Relaxed structures: PbI2

In PbI2, every I atom was replaced by Cl or Br. Each began in the structure of PbI2, and the atoms and the lattice relaxed within its symmetry.

PbI2 (P63mc), relaxed in LDA (CP2K):
{"group": "P6_3mc", "cell": {"a": 4.439, "c": 13.755}, "sites": [["I", "2a", 0, 0, 0.1362], ["I", "2b", "1/3", "2/3", 0.3639], ["Pb", "2b", "1/3", "2/3", 0]]}

PbCl2 (P63mc), unstable to distortion according to a learned potential, relaxed in rev-vdW-DF2 (VASP):
{"group": "P6_3mc", "cell": {"a": 4.404, "c": 10.837}, "sites": [["Cl", "2a", 0, 0, 0.133], ["Cl", "2b", "1/3", "2/3", 0.366], ["Pb", "2b", "1/3", "2/3", 0.001]]}

PbCl2 (P63mc), unstable to distortion according to a learned potential, relaxed in LDA (CP2K) (doubtful: it relaxed to a cell whose proportions differ from the given one's by over 8%):
{"group": "P6_3mc", "cell": {"a": 4.366, "c": 9.88}, "sites": [["Cl", "2a", 0, 0, 0.1368], ["Cl", "2b", "1/3", "2/3", 0.3606], ["Pb", "2b", "1/3", "2/3", 0.0026]]}

PbBr2 (P63mc), relaxed in LDA (CP2K):
{"group": "P6_3mc", "cell": {"a": 4.289, "c": 12.138}, "sites": [["Br", "2a", 0, 0, 0.1375], ["Br", "2b", "1/3", "2/3", 0.3624], ["Pb", "2b", "1/3", "2/3", 0.0001]]}
